Relaxed structures: Ta3NbW2Ru2

One point defect at a time was put into Ta3NbW2Ru2: Ru vacancy; Nb-on-W antisite. The perfect cell has 32 atoms. Its lattice was held, and the atoms relaxed.

A neutral Ru vacancy in Ta3NbW2Ru2 (Pmm2), 32-atom cell, relaxed in r2SCAN:
31
Lattice="-6.3813 -6.3837 0 -6.3813 6.3837 0 6.3813 0 -6.3945" pbc="T T T"
Ru 0 -4.79 -6.389
Ru -3.203 -1.605 -6.388
Ru 3.203 -1.605 -6.388
Ru -3.191 1.604 -6.39
Ru 0 1.619 -6.387
Ru 3.191 1.604 -6.39
Ru 0 4.784 -6.391
Ta -4.783 -3.195 -4.787
Ta -1.571 -3.166 -4.814
Ta 1.571 -3.166 -4.814
Ta -4.781 0.004 -4.799
Ta -1.568 -0.025 -4.828
Ta 1.568 -0.025 -4.828
Ta 4.781 0.004 -4.799
Ta -1.599 3.189 -4.787
W -3.191 -4.79 -3.196
W -6.381 -1.595 -3.193
W -3.19 -1.594 -3.196
W 0 -1.594 -3.204
W -6.381 1.594 -3.196
W -3.19 1.593 -3.196
W 0 1.593 -3.195
W -3.191 4.789 -3.196
Ta -7.951 -3.167 -1.571
Ta -4.812 -3.167 -1.571
Ta -1.599 -3.196 -1.601
Nb -7.948 -0.029 -1.585
Nb -4.815 -0.029 -1.585
Nb -1.601 0.005 -1.618
Nb 1.601 0.005 -1.618
Ta -4.782 3.188 -1.601

A neutral Ru vacancy in Ta3NbW2Ru2 (Pmm2), 32-atom cell, relaxed in PBEsol:
31
Lattice="-6.348 -6.3496 0 -6.348 6.3496 0 6.348 0 -6.353" pbc="T T T"
Ru 0 4.759 -6.35
Ru 0 -4.769 -6.349
Ru -3.19 -1.595 -6.348
Ru 3.19 -1.595 -6.348
Ru -3.174 1.594 -6.349
Ru 0 1.613 -6.347
Ru 3.174 1.594 -6.349
Ta -4.759 -3.177 -4.756
Ta -1.564 -3.15 -4.783
Ta 1.564 -3.15 -4.783
Ta -4.757 0.003 -4.769
Ta -1.561 -0.025 -4.798
Ta 1.561 -0.025 -4.798
Ta 4.757 0.003 -4.769
Ta -1.589 3.173 -4.756
W -3.174 -4.765 -3.175
W -6.348 -1.586 -3.171
W -3.173 -1.585 -3.174
W 0 -1.585 -3.182
W -6.348 1.585 -3.175
W -3.174 1.584 -3.175
W 0 1.584 -3.174
W -3.175 4.765 -3.174
Ta -7.91 -3.15 -1.559
Ta -4.786 -3.15 -1.559
Ta -1.59 -3.178 -1.589
Nb -7.908 -0.027 -1.575
Nb -4.788 -0.027 -1.575
Nb -1.591 0.004 -1.606
Nb 1.591 0.004 -1.606
Ta -4.758 3.172 -1.589

A neutral Nb-on-W antisite in Ta3NbW2Ru2 (Pmm2), 32-atom cell, relaxed in r2SCAN:
32
Lattice="-6.3813 -6.3837 0 -6.3813 6.3837 0 6.3813 0 -6.3945" pbc="T T T"
Ru 0 -4.78 -6.39
Ru -3.191 -1.605 -6.39
Ru 3.191 -1.605 -6.39
Ru -3.192 1.605 -6.389
Ru 0 1.604 -6.39
Ru 3.192 1.605 -6.389
Ru 0 4.777 -6.377
Ta -4.789 -3.188 -4.785
Ta -1.603 -3.198 -4.791
Ta -4.789 -0.002 -4.802
Ta -1.604 0.01 -4.809
Ta 1.604 0.01 -4.809
Ta 4.789 -0.002 -4.802
Ta -4.779 3.186 -4.791
Ta -1.593 3.196 -4.785
W -3.191 -4.79 -3.197
W -6.381 -1.593 -3.196
W -3.197 -1.595 -3.197
Nb 0 -1.59 -3.191
W -6.381 1.589 -3.196
W -3.19 1.594 -3.197
W 0 1.602 -3.198
W -3.185 4.789 -3.197
Ta -7.974 -3.19 -1.599
Ta -4.789 -3.19 -1.599
Nb -7.974 -0.004 -1.618
Nb -4.788 -0.004 -1.618
Nb -1.603 0.006 -1.612
Nb 1.603 0.006 -1.612
Ta -7.986 3.182 -1.591
Ta -4.777 3.182 -1.591
Ru -6.381 -1.604 -0.004

A neutral Nb-on-W antisite in Ta3NbW2Ru2 (Pmm2), 32-atom cell, relaxed in PBEsol:
32
Lattice="-6.348 -6.3496 0 -6.348 6.3496 0 6.348 0 -6.353" pbc="T T T"
Ru 0 -4.755 -6.349
Ru -3.174 -1.595 -6.349
Ru 3.174 -1.595 -6.349
Ru -3.175 1.595 -6.348
Ru 0 1.594 -6.349
Ru 3.175 1.595 -6.348
Ru 0 4.753 -6.338
Ta -4.764 -3.172 -4.755
Ta -1.594 -3.181 -4.761
Ta -4.764 -0.002 -4.773
Ta -1.595 0.009 -4.779
Ta 1.595 0.009 -4.779
Ta 4.764 -0.002 -4.773
Ta -4.754 3.169 -4.761
Ta -1.584 3.178 -4.755
W -3.174 -4.765 -3.175
W -6.348 -1.584 -3.174
W -3.18 -1.586 -3.175
Nb 0 -1.581 -3.169
W -6.348 1.581 -3.175
W -3.174 1.585 -3.175
W 0 1.592 -3.176
W -3.168 4.764 -3.175
Ta -7.932 -3.173 -1.586
Ta -4.764 -3.173 -1.586
Nb -7.933 -0.003 -1.606
Nb -4.763 -0.003 -1.606
Nb -1.594 0.006 -1.601
Nb 1.594 0.006 -1.601
Ta -7.943 3.166 -1.579
Ta -4.753 3.166 -1.579
Ru -6.348 -1.594 -0.004
